Hf2MoN3 (Immm)

This crystal was modelled from Ti2MoN3 (Immm; itself made from TiN by substitution) by replacing Ti by Hf.

How was it computed?
Structure relaxed by PBE in a DFT program. Relaxed separately: the machine-learned potential PET-OMat-S.

Computing times, on virtual CPUs of a shared Intel Xeon (Granite Rapids) server
Method | k-points | One run
PBE | 13×13×13 | 3.7 min on 1 CPU
r2SCAN | 13×13×13 | 3.3 min on 1 CPU
PET-OMat-S | n/a | under 1 s on 1 CPU
One run is the wall time to compute the 6-atom cell from scratch, at fixed geometry with those k-points, plus any analysis of its bands, orbitals and charges, which differs between methods.

A machine-learned potential finds that this structure, once disturbed, distorts and gains at least 19 meV per atom. The density of states is a broadened average over interpolated bands, and can be 20% or more from the value at the Fermi level itself.

Where are the atoms?
{"space_group": "Immm (No. 71)", "abc_angstrom": [3.155, 4.487, 9.562], "angles": [90, 90, 90], "sites": [["N", "2d", 0, 0.5, 0], ["N", "4j", 0.5, 0, 0.1728], ["Hf", "4i", 0, 0, 0.3405], ["Mo", "2a", 0, 0, 0]]}

What is known of its stability?
At 0 K, PET-OMat-S finds it unstable, with imaginary vibration at the zone centre (down to 134i cm⁻¹).

What does the calculation predict?
Formation energy (eV/atom): PBE gives −1.179, PET-OMat-S gives −1.317
Volume per atom (Å³): PBE gives 11.28, PET-OMat-S gives 11.20
Density of states at E_F (states/eV per atom): PBE gives 0.38

It has no band gap in PBE, and the states at the Fermi level are mainly Mo d.